Hexagonal In2PBr from first principles

This crystal was built from Ga2PCl (P-6m2; itself made from GaSe by substitution) by replacing Ga by In, then replacing Cl by Br.

VASP relaxed the cell in rev-vdW-DF2, with PBE PAW potentials (P, Br, In_d), a 450 eV cutoff, Gaussian smearing of 0.02 eV. That geometry also served for the hybrid HSE06 (PySCF) and r2SCAN (GPAW).

Computing times, on virtual CPUs of a shared server
Method | k-points | One run
rev-vdW-DF2 (VASP) | 7×7×1 | not given
r2SCAN (GPAW) | 7×7×1 | 3.2 min on 2 CPUs
HSE06 (PySCF) | 4×4×1 | not given
One run is the wall time to compute the 8-atom cell from scratch, at fixed geometry with those k-points, plus any analysis of its bands, orbitals and charges, which differs between methods.

A machine-learned potential finds that this structure, once disturbed, distorts and gains at least 166 meV per atom. The HSE06 k-mesh misses a band edge, which was reached by a step of 0.17 eV along the rev-vdW-DF2 bands. The formation energy's elemental references include the Br2 molecule and orthorhombic P.

Property | Method and value
Band gap (eV) | rev-vdW-DF2 gives 0.69, HSE06 gives 1.08, r2SCAN gives 0.90
Formation energy (eV/atom) | rev-vdW-DF2 gives −0.215
Volume per atom (Å³) | rev-vdW-DF2 gives 35.91
Harmonic-mean hole mass (m_e) | rev-vdW-DF2 gives 3.16

In rev-vdW-DF2 the gap is nearly direct; the valence edge is mainly P p; the conduction edge is mainly In p and P p. Local-orbital LDA in the program CP2K disagrees on the harmonic-mean hole mass, giving 0.82 m_e.

At 0 K, local-orbital LDA in the program CP2K finds it unstable, with imaginary vibration at the zone centre (down to 26i cm⁻¹).

data_In2PBr
_symmetry_space_group_name_H-M 'P-6m2'
_symmetry_Int_Tables_number 187
_cell_length_a 4.184
_cell_length_b 4.184
_cell_length_c 18.951
_cell_angle_alpha 90
_cell_angle_beta 90
_cell_angle_gamma 120
loop_
_atom_site_label
_atom_site_fract_x
_atom_site_fract_y
_atom_site_fract_z
P1 0.3333 0.6667 0.3703
Br1 0.6667 0.3333 0.2013
In1 0 0 0.1101
In2 0.6667 0.3333 0.402